Relaxed structures: Fe3Co2Ni

The amount of Pt in Fe3Co2Ni was varied, by putting it in place of one Fe atom (next to 4 Co, 6 Fe and 4 Ni) in cells of 24 and 12 atoms. In each cell the atoms and the lattice relaxed.

Pt substituting for Fe (next to 4 Co, 6 Fe and 4 Ni) in Fe3Co2Ni (P4/mmm), 8.33% Pt, spin-polarized, relaxed in PBEsol (VASP):
{"group": "I4mm", "cell": {"a": 5.653, "c": 16.746}, "sites": [["Co", "8c", 0.2461, 0.2461, 0.8305], ["Co", "8c", 0.2467, 0.2467, 0.6659], ["Fe", "2a", 0, 0, 0.0919], ["Fe", "2a", 0, 0, 0.2507], ["Fe", "2a", 0, 0, 0.5778], ["Fe", "2a", 0, 0, 0.7481], ["Fe", "2a", 0, 0, 0.9116], ["Fe", "4b", 0, 0.5, 0.0836], ["Fe", "4b", 0, 0.5, 0.2486], ["Fe", "4b", 0, 0.5, 0.4161], ["Ni", "8c", 0.2284, 0.2284, 0.0037], ["Pt", "2a", 0, 0, 0.4229]]}

Pt substituting for Fe (next to 4 Co, 6 Fe and 4 Ni) in Fe3Co2Ni (P4/mmm), 16.7% Pt, spin-polarized, relaxed in PBEsol (VASP):
12
Lattice="-2.6714 0 -2.6714 -2.6714 0 2.6714 2.6714 9.4948 0" pbc="T T T"
Ni -1.336 0.128 -1.336
Co -1.336 3.214 -1.336
Co -1.336 6.155 -1.336
Fe -2.671 1.692 0
Fe 0 1.697 0
Fe -2.671 4.683 0
Fe 0 4.686 0
Fe -2.671 7.829 0
Pt 0 7.895 0
Ni -1.336 0.128 1.336
Co -1.336 3.214 1.336
Co -1.336 6.155 1.336
